Computed properties of Mo3Ni (Cmmm)

The starting structure is a calculated one from the Alexandria database (agm003165278).

How was it computed?
r2SCAN: meta-GGA DFT (our DFT code), gave the structure
PBEsol: plane-wave DFT (our DFT code), relaxed for itself

Computing times, on virtual CPUs of a shared AMD EPYC server
Method | k-points | One run
r2SCAN (our DFT code) | 15×15×5 | 57 s on 1 CPU
PBEsol (our DFT code) | 15×15×5 | 25 s on 1 CPU
MVS (VASP) | 15×15×5 | not given
r2SCAN+rVV10 (our DFT code) | 15×15×5 | 30 s on 1 CPU
HSE06 (our DFT code) | 12×12×4 | 38 s on 4 CPUs
HSEsol (our DFT code) | 12×12×4 | 38 s on 4 CPUs
One run is the wall time to compute the 4-atom cell from scratch, at fixed geometry with those k-points, plus any analysis of its bands, orbitals and charges, which differs between methods.

The properties listed below are for a state with no moment on Ni. The plasma energy is the unscreened one, from the bands' slopes on the Fermi surface, which was sampled on a fine grid of its own, and not on the k-mesh. It is not the plasmon's energy, which is shifted by transitions between bands. Among metals that have been measured, Drude fits to optical data mostly come within 10% of such values for simple and noble metals. They are up to about 40% lower for transition metals and their compounds, and lower still for strongly correlated ones. The mean over directions is a root mean square. The resistivity is only the part that phonons cause in a perfect, ordered crystal, by the Boltzmann equation with harmonic phonons and no thermal expansion. In tests, half of 74 compounds measured 1.1 to 2 times r2SCAN's value, or 1.2 to 2.1 times PBEsol's, in part from their defects. A quarter measured more, carbides often several times as much, and a few about a third less than was computed. The mean over directions is the inverse of the mean conductivity, and is near a polycrystal's value.

Where are the atoms?
The crystal is orthorhombic (Cmmm). Its primitive cell in fractional coordinates:
a, b, c = 2.658, 2.658, 8.421 Å; α, β, γ = 90°, 90°, 105.21°
Ni 0 0 0.5
Mo 0 0 0
Mo 0.5 0.5 0.2677
Mo 0.5 0.5 0.7323

What does the calculation predict?
Method | Formation energy (eV/atom) | Volume per atom (Å³) | Resistivity from phonons at 300 K (mean over directions), in μΩ cm | Drude plasma energy (mean over directions), in eV
r2SCAN | 0.067 | 14.35 | 15.8 | 6.70
PBEsol | 0.039 | 14.10 | 14.7 | 6.82

It has no band gap in r2SCAN, and the states at the Fermi level are mainly Mo d and Ni d. It has none in HSE06 or HSEsol either.

What is known of its stability?
At 0 K, r2SCAN finds no imaginary vibration in a supercell of 200 atoms. In r2SCAN it is unstable against its elements.